Relaxed structures: Ti2CoNiSi4

In Ti2CoNiSi4, every Ti atom was replaced by Nb, Hf or Ta. Each began in the structure of Ti2CoNiSi4, and the atoms and the lattice relaxed within its symmetry.

Ti2CoNiSi4 (Pm), relaxed in PBEsol:
{"group": "Pm", "cell": {"a": 4.96, "b": 3.775, "c": 5.898, "beta": 114.42}, "sites": [["Co", "1a", 0.3156, 0, 0.1096], ["Ni", "1b", 0.6853, 0.5, 0.8842], ["Si", "1a", 0.3771, 0, 0.7353], ["Si", "1a", 0.8594, 0, 0.1368], ["Si", "1b", 0.1429, 0.5, 0.867], ["Si", "1b", 0.6195, 0.5, 0.2665], ["Ti", "1a", 0.8035, 0, 0.5908], ["Ti", "1b", 0.1968, 0.5, 0.4098]]}

Ti2CoNiSi4 (Pm), relaxed in r2SCAN+rVV10:
{"group": "Pm", "cell": {"a": 4.951, "b": 3.773, "c": 5.931, "beta": 114.43}, "sites": [["Co", "1a", 0.3133, 0, 0.1079], ["Ni", "1b", 0.6884, 0.5, 0.8862], ["Si", "1a", 0.3793, 0, 0.7382], ["Si", "1a", 0.8562, 0, 0.1375], ["Si", "1b", 0.1456, 0.5, 0.8659], ["Si", "1b", 0.6173, 0.5, 0.2635], ["Ti", "1a", 0.8026, 0, 0.5891], ["Ti", "1b", 0.1972, 0.5, 0.4115]]}

Ti2CoNiSi4 (Pm), relaxed in HSE06:
{"group": "Pm", "cell": {"a": 4.95, "b": 3.751, "c": 5.942, "beta": 113.91}, "sites": [["Co", "1a", 0.3147, 0, 0.1031], ["Ni", "1b", 0.6862, 0.5, 0.8899], ["Si", "1a", 0.3791, 0, 0.735], ["Si", "1a", 0.8621, 0, 0.1345], ["Si", "1b", 0.1411, 0.5, 0.8698], ["Si", "1b", 0.6169, 0.5, 0.2672], ["Ti", "1a", 0.805, 0, 0.5881], ["Ti", "1b", 0.1949, 0.5, 0.4124]]}

Nb2CoNiSi4 (Pm), relaxed in PBEsol:
{"group": "Pm", "cell": {"a": 5.009, "b": 3.775, "c": 6.017, "beta": 114.49}, "sites": [["Co", "1a", 0.3251, 0, 0.1021], ["Nb", "1a", 0.7975, 0, 0.5892], ["Nb", "1b", 0.1996, 0.5, 0.412], ["Ni", "1b", 0.6798, 0.5, 0.8932], ["Si", "1a", 0.3789, 0, 0.7413], ["Si", "1a", 0.8653, 0, 0.131], ["Si", "1b", 0.1383, 0.5, 0.8705], ["Si", "1b", 0.6155, 0.5, 0.2607]]}

Nb2CoNiSi4 (Pm), relaxed in HSE06:
{"group": "Pm", "cell": {"a": 4.986, "b": 3.751, "c": 6.054, "beta": 113.75}, "sites": [["Co", "1a", 0.7741, 0, 0.094], ["Nb", "1a", 0.7925, 0, 0.5862], ["Nb", "1b", 0.2141, 0.5, 0.4149], ["Ni", "1b", 0.2113, 0.5, 0.9013], ["Si", "1a", 0.2726, 0, 0.1365], ["Si", "1a", 0.3616, 0, 0.7437], ["Si", "1b", 0.6483, 0.5, 0.2587], ["Si", "1b", 0.7255, 0.5, 0.8647]]}

Hf2CoNiSi4 (Pm), relaxed in PBEsol:
{"group": "Pm", "cell": {"a": 5.144, "b": 3.81, "c": 6.101, "beta": 114.2}, "sites": [["Co", "1a", 0.3139, 0, 0.1116], ["Hf", "1a", 0.7955, 0, 0.5876], ["Hf", "1b", 0.2053, 0.5, 0.4124], ["Ni", "1b", 0.6858, 0.5, 0.8827], ["Si", "1a", 0.3816, 0, 0.7576], ["Si", "1a", 0.8595, 0, 0.1227], ["Si", "1b", 0.143, 0.5, 0.8808], ["Si", "1b", 0.6155, 0.5, 0.2447]]}

Hf2CoNiSi4 (Pm), relaxed in HSE06:
{"group": "Pm", "cell": {"a": 5.152, "b": 3.805, "c": 6.15, "beta": 113.95}, "sites": [["Co", "1a", 0.3119, 0, 0.1048], ["Hf", "1a", 0.7968, 0, 0.587], ["Hf", "1b", 0.2033, 0.5, 0.4128], ["Ni", "1b", 0.6881, 0.5, 0.8889], ["Si", "1a", 0.3844, 0, 0.7588], ["Si", "1a", 0.8606, 0, 0.1204], ["Si", "1b", 0.1428, 0.5, 0.8832], ["Si", "1b", 0.612, 0.5, 0.244]]}

Ta2CoNiSi4 (Pm), relaxed in PBEsol:
{"group": "Pm", "cell": {"a": 5.07, "b": 3.731, "c": 5.955, "beta": 113.63}, "sites": [["Co", "1a", 0.3404, 0, 0.113], ["Ni", "1b", 0.6581, 0.5, 0.8806], ["Si", "1a", 0.3694, 0, 0.7403], ["Si", "1a", 0.8767, 0, 0.1124], ["Si", "1b", 0.1307, 0.5, 0.8878], ["Si", "1b", 0.6264, 0.5, 0.2624], ["Ta", "1a", 0.798, 0, 0.5927], ["Ta", "1b", 0.2002, 0.5, 0.4108]]}

Ta2CoNiSi4 (Pm), relaxed in r2SCAN+rVV10:
{"group": "Pm", "cell": {"a": 4.933, "b": 3.802, "c": 5.986, "beta": 113.64}, "sites": [["Co", "1a", 0.7875, 0, 0.1008], ["Ni", "1b", 0.1988, 0.5, 0.8948], ["Si", "1a", 0.2862, 0, 0.1412], ["Si", "1a", 0.3633, 0, 0.7474], ["Si", "1b", 0.6452, 0.5, 0.2543], ["Si", "1b", 0.7126, 0.5, 0.86], ["Ta", "1a", 0.7898, 0, 0.5824], ["Ta", "1b", 0.2167, 0.5, 0.419]]}

Ta2CoNiSi4 (Pm), relaxed in HSE06:
{"group": "Pm", "cell": {"a": 4.966, "b": 3.763, "c": 6.04, "beta": 113.87}, "sites": [["Co", "1a", 0.7781, 0, 0.0978], ["Ni", "1b", 0.2049, 0.5, 0.8969], ["Si", "1a", 0.2749, 0, 0.1361], ["Si", "1a", 0.3644, 0, 0.746], ["Si", "1b", 0.6462, 0.5, 0.2566], ["Si", "1b", 0.7225, 0.5, 0.8646], ["Ta", "1a", 0.7928, 0, 0.5841], ["Ta", "1b", 0.2163, 0.5, 0.4178]]}

Hf2CoNiSi4 (Pm), held on the lattice of Ti2CoNiSi4, relaxed in r2SCAN:
{"group": "Pm", "cell": {"a": 4.957, "b": 3.777, "c": 5.952, "beta": 114.4}, "sites": [["Co", "1a", 0.3113, 0, 0.112], ["Hf", "1a", 0.7947, 0, 0.5873], ["Hf", "1b", 0.2054, 0.5, 0.4125], ["Ni", "1b", 0.6898, 0.5, 0.8832], ["Si", "1a", 0.3817, 0, 0.7576], ["Si", "1a", 0.8509, 0, 0.127], ["Si", "1b", 0.1503, 0.5, 0.8761], ["Si", "1b", 0.6158, 0.5, 0.2443]]}

Hf2CoNiSi4 (Pm), held on the lattice of Ti2CoNiSi4, relaxed in PBEsol:
{"group": "Pm", "cell": {"a": 4.96, "b": 3.776, "c": 5.897, "beta": 114.43}, "sites": [["Co", "1a", 0.313, 0, 0.1141], ["Hf", "1a", 0.7951, 0, 0.5883], ["Hf", "1b", 0.2051, 0.5, 0.4115], ["Ni", "1b", 0.6874, 0.5, 0.8811], ["Si", "1a", 0.38, 0, 0.7554], ["Si", "1a", 0.8541, 0, 0.1262], ["Si", "1b", 0.1476, 0.5, 0.8769], ["Si", "1b", 0.6177, 0.5, 0.2465]]}

Hf2CoNiSi4 (Pm), held on the lattice of Ti2CoNiSi4, relaxed in HSE06:
{"group": "Pm", "cell": {"a": 4.952, "b": 3.751, "c": 5.94, "beta": 113.91}, "sites": [["Co", "1a", 0.3124, 0, 0.1091], ["Hf", "1a", 0.7954, 0, 0.5867], ["Hf", "1b", 0.2046, 0.5, 0.4131], ["Ni", "1b", 0.6882, 0.5, 0.8851], ["Si", "1a", 0.3817, 0, 0.7571], ["Si", "1a", 0.8553, 0, 0.1235], ["Si", "1b", 0.1471, 0.5, 0.8801], ["Si", "1b", 0.6152, 0.5, 0.2453]]}
